Relaxed structures: NiAl

In NiAl, every Ni atom was replaced by Co, Cu, Ru or Pt. Each began in the structure of NiAl, and the atoms and the lattice relaxed within its symmetry.

PtAl (Pm-3m), held on the lattice of NiAl, relaxed in PBEsol (GPAW):
{"group": "Pm-3m", "cell": {"a": 2.867}, "sites": [["Al", "1b", 0.5, 0.5, 0.5], ["Pt", "1a", 0, 0, 0]]}
